Magnetic moments of EuNiGe (P21/c)

The starting structure is Materials Project mp-5887.

Method
VASP relaxed the atoms and the lattice in PBE+U, with PBE PAW potentials (Ni_pv, Ge_d, Eu), a 520 eV cutoff, Gaussian smearing of 0.1 eV, U = 6 eV on Eu f and 5×4×4 k-points along the computed cell's own vectors. The spins are collinear and spin–orbit coupling is left out, so no moment has an orbital part. An atom's moment is the part within a sphere round it, so the atoms' moments needn't add up to the cell's. In a test, a search of spin orders like the one below ended with antiparallel spins for three in four known antiferromagnets, and with parallel ones for seven in eight ferromagnets.

Computing times, on virtual CPUs of a shared Intel Xeon server
Method | k-points | Work | Runs | Total CPU time
PBE+U (VASP) | 5×4×4 | 1 cell of 12 atoms, relaxed | 8 | 82 h
A total includes any relaxation, mostly from another method's geometry, and further runs for band edges, spin states, other properties or references, whose cells and meshes can differ.

The PBE+U formation energy is against the pure elements, each relaxed by the same method, and has no fitted corrections. In a test on known compounds, such values lay typically 0.05 eV per atom from measured enthalpies, and over 0.18 in one case of ten. It doesn't show whether the crystal is stable against other compounds.

Structure
The crystal is monoclinic, P21/c (No. 14), with a = 6.218 Å, b = 6.237 Å, c = 7.584 Å, β = 119.7°. These and the sites are of the conventional cell, and the computed one has 12 atoms.

Element | Site | Position | Spin moment in PBE+U (μB)
Ni | 4e | 0.1099, 0.5957, 0.1752 | −0.05
Ge | 4e | 0.7755, 0.3556, 0.0746 | −0.02
Eu | 4e | 0.3029, 0.1406, 0.1070 | 6.73

Results
Net spin moment of the 12-atom cell: PBE+U gives 28.11 μB
Formation energy: PBE+U gives −0.545 eV/atom
Volume: PBE+U gives 21.28 Å³ per atom

In PBE+U the state given has parallel spins, and no gap or one of under 0.1 eV. Its spins started with sizes of 1.5 μB on Ni and 7 μB on Eu. The crystal was first relaxed from a start with the spin of Eu opposed to those of the 3d metals, and two other patterns of signs were then tried at that geometry. The first state is the one given. The nearest other had antiparallel spins that cancel, and lay 3 meV per atom of Eu above it. So small a difference leaves the true order open. The relaxation kept the symmetry of the atoms and their starting spins. Any distortions of under 0.02 Å were then averaged out.